Relaxed structures: Mo

The outermost plane of Mo on both faces of a (001) film of Mo was replaced by Fe, Nb or W. The film has 13 atoms in its cell. They relaxed, at the in-plane lattice that an earlier step gave it.

A (001) film of Mo, about 8 Å thick, relaxed in PBEsol:
13
Lattice="4.9946 0 0 0 4.9946 0 0 0 20.4937" pbc="T T F"
Mo 0 2.497 6.686
Mo 0 0 7.687
Mo 2.497 1.242 7.813
Mo 2.497 3.752 7.813
Mo 0 2.497 8.99
Mo 1.239 0 10.247
Mo 3.756 0 10.247
Mo 2.497 2.497 10.247
Mo 0 2.497 11.504
Mo 2.497 1.242 12.681
Mo 2.497 3.752 12.681
Mo 0 0 12.807
Mo 0 2.497 13.808

A (001) film of Mo, about 8 Å thick, with Fe for the outermost Mo, spin-polarized, relaxed in PBEsol:
13
Lattice="4.9946 0 0 0 4.9946 0 0 0 20.1219" pbc="T T F"
Fe 0 2.497 6.52
Mo 0 0 7.563
Mo 2.497 1.223 7.656
Mo 2.497 3.772 7.656
Mo 0 2.497 8.757
Mo 1.232 0 10.061
Mo 3.762 0 10.061
Mo 2.497 2.497 10.061
Mo 0 2.497 11.365
Mo 2.497 1.223 12.466
Mo 2.497 3.772 12.466
Mo 0 0 12.559
Fe 0 2.497 13.602

A (001) film of Mo, about 8 Å thick, with Nb for the outermost Mo, relaxed in PBEsol:
13
Lattice="4.9946 0 0 0 4.9946 0 0 0 20.1219" pbc="T T F"
Nb 0 2.497 6.392
Mo 0 0 7.511
Mo 2.497 1.259 7.632
Mo 2.497 3.736 7.632
Mo 0 2.497 8.809
Mo 1.243 0 10.061
Mo 3.751 0 10.061
Mo 2.497 2.497 10.061
Mo 0 2.497 11.313
Mo 2.497 1.259 12.49
Mo 2.497 3.736 12.49
Mo 0 0 12.611
Nb 0 2.497 13.73

A (001) film of Mo, about 8 Å thick, with W for the outermost Mo, relaxed in PBEsol:
13
Lattice="4.9946 0 0 0 4.9946 0 0 0 20.1219" pbc="T T F"
W 0 2.497 6.496
Mo 0 0 7.488
Mo 2.497 1.249 7.604
Mo 2.497 3.746 7.604
Mo 0 2.497 8.818
Mo 1.242 0 10.061
Mo 3.753 0 10.061
Mo 2.497 2.497 10.061
Mo 0 2.497 11.304
Mo 2.497 1.249 12.518
Mo 2.497 3.746 12.518
Mo 0 0 12.633
W 0 2.497 13.626
